Monoclinic Ti4Ge3C from first principles

Ti4Ge3C was modelled from SiGe (Ama2; itself made from Si by substitution) by replacing 25% of the Ge by C in an ordered pattern, then replacing Si by Ti.

Method
GPAW relaxed the cell in PBE, with GPAW's PBE PAW data sets, plane waves to 550 eV, Gaussian smearing of 0.1 eV. A copy was also relaxed with the machine-learned potential PET-OMAD-S and PBEsol (VASP).

Computing times, on virtual CPUs of a shared server
Method | k-points | One run
PBE (GPAW) | 10×6×6 | 2.8 min on 6 CPUs
PBEsol (VASP) | 10×6×6 | not given
PET-OMAD-S | n/a | under 1 s on 1 CPU
One run is the wall time to compute the 8-atom cell from scratch, at fixed geometry with those k-points, plus any analysis of its bands, orbitals and charges, which differs between methods.

An atom moved by 1.6 Å as the cell relaxed, so its bonds may not be those that it was built with. The cell's proportions changed by 59% as it relaxed. The density of states is a broadened average over interpolated bands, and can be 20% or more from the value at the Fermi level itself. The formation energy's elemental references include diamond-cubic C.

Properties
Method | Formation energy (eV/atom) | Volume per atom (Å³) | Bulk modulus (GPa) | Density of states at E_F (states/eV per atom)
PBE | −0.234 | 17.11 | n/a | 0.55
PET-OMAD-S | −0.264 | 16.50 | 107 | n/a
PBEsol | −0.258 | 16.55 | n/a | 0.53

It has no band gap in PBE, and the states at the Fermi level are mainly Ti d.

Stability
At 0 K, PET-OMAD-S finds no imaginary vibration in a supercell of 32 atoms.

Structure
The crystal is monoclinic (Pm). Its primitive cell in extended XYZ format, in Å:
8
Lattice="0 0 -3.6503 2.5782 6.1877 0 3.2862 -6.6574 0" pbc="T T T"
Ti 2.722 -0.192 -0.913
Ti 5.423 -0.271 -2.738
Ti 2.035 2.654 -2.738
Ti 2.032 -3.458 -0.913
C 2.771 1.857 -0.913
Ge 3.652 -2.02 -2.738
Ge 0.66 1.466 -0.913
Ge 1.23 -1.681 -2.738